Relaxed structures: In9Al2GaTe3Se9

Biaxial strain was applied to In9Al2GaTe3Se9 in the (0001) plane. Positive strain is tensile. The atoms and the rest of the lattice relaxed, so that the only stress is the imposed one.

In9Al2GaTe3Se9 (P31m), -1% biaxial strain in the (0001) plane, relaxed in PBE+D3(BJ):
{"group": "P31m", "cell": {"a": 6.924, "c": 17.001}, "sites": [["Al", "2b", "1/3", "2/3", 0.6723], ["Ga", "1a", 0, 0, 0.6803], ["In", "1a", 0, 0, 0.8348], ["In", "2b", "1/3", "2/3", 0.8284], ["In", "3c", 0, 0.6665, 0.165], ["In", "3c", 0, 0.6666, 0.3291], ["Se", "1a", 0, 0, 0.0886], ["Se", "1a", 0, 0, 0.4063], ["Se", "2b", "1/3", "2/3", 0.0885], ["Se", "2b", "1/3", "2/3", 0.4065], ["Se", "3c", 0, 0.6633, 0.9077], ["Te", "3c", 0, 0.6703, 0.5977]]}

In9Al2GaTe3Se9 (P31m), +1% biaxial strain in the (0001) plane, relaxed in PBE+D3(BJ):
{"group": "P31m", "cell": {"a": 7.063, "c": 16.808}, "sites": [["Al", "2b", "1/3", "2/3", 0.3285], ["Ga", "1a", 0, 0, 0.3199], ["In", "1a", 0, 0, 0.1633], ["In", "2b", "1/3", "2/3", 0.1704], ["In", "3c", 0, 0.3334, 0.6701], ["In", "3c", 0, 0.3335, 0.8364], ["Se", "1a", 0, 0, 0.5947], ["Se", "1a", 0, 0, 0.9109], ["Se", "2b", "1/3", "2/3", 0.5944], ["Se", "2b", "1/3", "2/3", 0.911], ["Se", "3c", 0, 0.3365, 0.0928], ["Te", "3c", 0, 0.33, 0.4015]]}

In9Al2GaTe3Se9 (P31m), +2% biaxial strain in the (0001) plane, relaxed in PBE+D3(BJ):
{"group": "P31m", "cell": {"a": 7.133, "c": 16.699}, "sites": [["Al", "2b", "1/3", "2/3", 0.3289], ["Ga", "1a", 0, 0, 0.32], ["In", "1a", 0, 0, 0.1622], ["In", "2b", "1/3", "2/3", 0.1697], ["In", "3c", 0, 0.6665, 0.8373], ["In", "3c", 0, 0.6666, 0.6697], ["Se", "1a", 0, 0, 0.5952], ["Se", "1a", 0, 0, 0.9108], ["Se", "2b", "1/3", "2/3", 0.5949], ["Se", "2b", "1/3", "2/3", 0.911], ["Se", "3c", 0, 0.6636, 0.0929], ["Te", "3c", 0, 0.6698, 0.4011]]}

In9Al2GaTe3Se9 (P31m), +2% biaxial strain in the (0001) plane, other dimensions held, relaxed in PBE+D3(BJ):
{"group": "P31m", "cell": {"a": 7.133, "c": 16.905}, "sites": [["Al", "2b", "1/3", "2/3", 0.3281], ["Ga", "1a", 0, 0, 0.3194], ["In", "1a", 0, 0, 0.1632], ["In", "2b", "1/3", "2/3", 0.1705], ["In", "3c", 0, 0.6665, 0.8364], ["In", "3c", 0, 0.6666, 0.6705], ["Se", "1a", 0, 0, 0.5966], ["Se", "1a", 0, 0, 0.9093], ["Se", "2b", "1/3", "2/3", 0.5964], ["Se", "2b", "1/3", "2/3", 0.9094], ["Se", "3c", 0, 0.6636, 0.0943], ["Te", "3c", 0, 0.6697, 0.3997]]}
